Relaxed structures: RbInS2

Hydrostatic pressure was applied to RbInS2. The atoms and the lattice relaxed at each pressure.

RbInS2 (I-42d), at 1.5 GPa, relaxed in PBEsol (VASP):
{"group": "I-42d", "cell": {"a": 7.334, "c": 8.263}, "sites": [["In", "4b", 0, 0, 0.5], ["Rb", "4a", 0, 0, 0], ["S", "8d", 0.1712, 0.25, 0.625]]}

RbInS2 (I-42d), at 3 GPa, relaxed in PBEsol (VASP):
{"group": "I-42d", "cell": {"a": 7.299, "c": 7.935}, "sites": [["In", "4b", 0, 0, 0.5], ["Rb", "4a", 0, 0, 0], ["S", "8d", 0.175, 0.25, 0.625]]}

RbInS2 (I-42d), at 4.5 GPa, relaxed in PBEsol (VASP):
{"group": "I-42d", "cell": {"a": 7.264, "c": 7.694}, "sites": [["In", "4b", 0, 0, 0.5], ["Rb", "4a", 0, 0, 0], ["S", "8d", 0.178, 0.25, 0.625]]}
